Computed properties of Sn7Ge7Si2 (P3m1)

The starting structure is that of Ge (P6_3/mmc), with 7/16 of the Ge replaced by Sn and 1/8 of the Ge replaced by Si in one ordered arrangement.

Method
The geometry is from r2SCAN (VASP, 520 eV cutoff) under symmetry constraints. Values from the machine-learned potential SevenNet-l3i5 follow a separate relaxation.

Computing times, on virtual CPUs of a shared Intel Xeon server
Method | k-points | One run
r2SCAN (VASP) | 7×7×1 | not given
r2SCAN (GPAW) | 7×7×1 | 14 min on 6 CPUs
LAK (VASP) | 7×7×1 | not given
MS1 (VASP) | 7×7×1 | not given
HSE06 (VASP) | 4×4×1 | not given
SevenNet-l3i5 | n/a | under 1 s on 1 CPU
One run is the wall time to compute the 16-atom cell from scratch, at fixed geometry with those k-points, plus any analysis of its bands, orbitals and charges, which differs between methods.

Structure
The crystal is trigonal (P3m1). Its primitive cell in POSCAR format:
Sn7Ge7Si2
1.0
4.2656 0 0
-2.1328 3.6941 0
0 0 28.0191
Si Ge Sn
2 7 7
Direct
0 0 0.4145
0.3333 0.6667 0.9604
0.3333 0.6667 0.3008
0.3333 0.6667 0.0459
0.6667 0.3333 0.1736
0 0 0.3276
0.3333 0.6667 0.7949
0.6667 0.3333 0.6678
0.6667 0.3333 0.5796
0.3333 0.6667 0.2062
0.3333 0.6667 0.4454
0.6667 0.3333 0.0787
0.3333 0.6667 0.7007
0.3333 0.6667 0.5465
0 0 0.8278
0 0 0.9296

Properties
Property | r2SCAN | SevenNet-l3i5
Formation energy (eV/atom) | 0.075 | 0.061
Volume per atom (Å³) | 27.59 | 28.31
Bulk modulus (GPa) | n/a | 52

It has no band gap in r2SCAN. r2SCAN-L in the program VASP has no result, as it failed a test of convergence.

Stability
At 0 K, SevenNet-l3i5 finds no imaginary vibration in a supercell of 64 atoms. In r2SCAN it is unstable against its elements.